Relaxed structures: Ta3W5

In Ta3W5, a fraction x of the W atoms was replaced by Nb. Every composition used one cell of 8 atoms with 5 of these sites, and the atoms and the lattice relaxed.

Ta3W5 (Pmmm), relaxed in LDA (VASP):
{"group": "Pmmm", "cell": {"a": 3.176, "b": 4.487, "c": 9.013}, "sites": [["Ta", "1h", 0.5, 0.5, 0.5], ["Ta", "2r", 0, 0.5, 0.2455], ["W", "1a", 0, 0, 0], ["W", "1c", 0, 0, 0.5], ["W", "1f", 0.5, 0.5, 0], ["W", "2s", 0.5, 0, 0.2492]]}

Ta3W5 (Pmmm), relaxed in optB88-vdW (SIESTA):
{"group": "Pmmm", "cell": {"a": 3.225, "b": 4.556, "c": 9.155}, "sites": [["Ta", "1h", 0.5, 0.5, 0.5], ["Ta", "2r", 0, 0.5, 0.2452], ["W", "1a", 0, 0, 0], ["W", "1c", 0, 0, 0.5], ["W", "1f", 0.5, 0.5, 0], ["W", "2s", 0.5, 0, 0.2493]]}

Ta3NbW4 (Pmmm), relaxed in PBEsol (GPAW):
{"group": "Pmmm", "cell": {"a": 3.2, "b": 4.519, "c": 9.143}, "sites": [["Nb", "1a", 0, 0, 0], ["Ta", "1h", 0.5, 0.5, 0.5], ["Ta", "2r", 0, 0.5, 0.2457], ["W", "1c", 0, 0, 0.5], ["W", "1f", 0.5, 0.5, 0], ["W", "2s", 0.5, 0, 0.2544]]}

Ta3NbW4 (Pmmm), relaxed in LDA (VASP):
{"group": "Pmmm", "cell": {"a": 3.182, "b": 4.495, "c": 9.089}, "sites": [["Nb", "1a", 0, 0, 0], ["Ta", "1h", 0.5, 0.5, 0.5], ["Ta", "2r", 0, 0.5, 0.2461], ["W", "1c", 0, 0, 0.5], ["W", "1f", 0.5, 0.5, 0], ["W", "2s", 0.5, 0, 0.2541]]}

Ta3NbW4 (Pmmm), relaxed in optB88-vdW (SIESTA):
{"group": "Pmmm", "cell": {"a": 3.236, "b": 4.564, "c": 9.238}, "sites": [["Nb", "1a", 0, 0, 0], ["Ta", "1h", 0.5, 0.5, 0.5], ["Ta", "2r", 0, 0.5, 0.2458], ["W", "1c", 0, 0, 0.5], ["W", "1f", 0.5, 0.5, 0], ["W", "2s", 0.5, 0, 0.2546]]}

Ta3Nb3W2 (Pmmm), relaxed in PBEsol (GPAW):
{"group": "Pmmm", "cell": {"a": 3.237, "b": 4.582, "c": 9.169}, "sites": [["Nb", "1f", 0.5, 0.5, 0], ["Nb", "2s", 0.5, 0, 0.2512], ["Ta", "1h", 0.5, 0.5, 0.5], ["Ta", "2r", 0, 0.5, 0.2478], ["W", "1a", 0, 0, 0], ["W", "1c", 0, 0, 0.5]]}

Ta3Nb3W2 (Pmmm), relaxed in LDA (VASP):
{"group": "Pmmm", "cell": {"a": 3.221, "b": 4.553, "c": 9.108}, "sites": [["Nb", "1f", 0.5, 0.5, 0], ["Nb", "2s", 0.5, 0, 0.2511], ["Ta", "1h", 0.5, 0.5, 0.5], ["Ta", "2r", 0, 0.5, 0.2482], ["W", "1a", 0, 0, 0], ["W", "1c", 0, 0, 0.5]]}

Ta3Nb3W2 (Pmmm), relaxed in optB88-vdW (SIESTA):
{"group": "Pmmm", "cell": {"a": 3.274, "b": 4.617, "c": 9.287}, "sites": [["Nb", "1f", 0.5, 0.5, 0], ["Nb", "2s", 0.5, 0, 0.2512], ["Ta", "1h", 0.5, 0.5, 0.5], ["Ta", "2r", 0, 0.5, 0.2486], ["W", "1a", 0, 0, 0], ["W", "1c", 0, 0, 0.5]]}

Ta3Nb4W (Pmmm), relaxed in PBEsol (GPAW):
{"group": "Pmmm", "cell": {"a": 3.255, "b": 4.612, "c": 9.212}, "sites": [["Nb", "1c", 0, 0, 0.5], ["Nb", "1f", 0.5, 0.5, 0], ["Nb", "2s", 0.5, 0, 0.245], ["Ta", "1h", 0.5, 0.5, 0.5], ["Ta", "2r", 0, 0.5, 0.2477], ["W", "1a", 0, 0, 0]]}

Ta3Nb4W (Pmmm), relaxed in LDA (VASP):
{"group": "Pmmm", "cell": {"a": 3.237, "b": 4.58, "c": 9.149}, "sites": [["Nb", "1c", 0, 0, 0.5], ["Nb", "1f", 0.5, 0.5, 0], ["Nb", "2s", 0.5, 0, 0.2453], ["Ta", "1h", 0.5, 0.5, 0.5], ["Ta", "2r", 0, 0.5, 0.2482], ["W", "1a", 0, 0, 0]]}

Ta3Nb4W (Pmmm), relaxed in optB88-vdW (SIESTA):
{"group": "Pmmm", "cell": {"a": 3.289, "b": 4.659, "c": 9.316}, "sites": [["Nb", "1c", 0, 0, 0.5], ["Nb", "1f", 0.5, 0.5, 0], ["Nb", "2s", 0.5, 0, 0.2448], ["Ta", "1h", 0.5, 0.5, 0.5], ["Ta", "2r", 0, 0.5, 0.2482], ["W", "1a", 0, 0, 0]]}

Ta3Nb5 (Pmmm), relaxed in LDA (VASP):
{"group": "Pmmm", "cell": {"a": 3.258, "b": 4.59, "c": 9.197}, "sites": [["Nb", "1a", 0, 0, 0], ["Nb", "1c", 0, 0, 0.5], ["Nb", "1f", 0.5, 0.5, 0], ["Nb", "2s", 0.5, 0, 0.2525], ["Ta", "1h", 0.5, 0.5, 0.5], ["Ta", "2r", 0, 0.5, 0.2484]]}

Ta3Nb5 (Pmmm), relaxed in optB88-vdW (SIESTA):
{"group": "Pmmm", "cell": {"a": 3.311, "b": 4.674, "c": 9.37}, "sites": [["Nb", "1a", 0, 0, 0], ["Nb", "1c", 0, 0, 0.5], ["Nb", "1f", 0.5, 0.5, 0], ["Nb", "2s", 0.5, 0, 0.2522], ["Ta", "1h", 0.5, 0.5, 0.5], ["Ta", "2r", 0, 0.5, 0.2489]]}
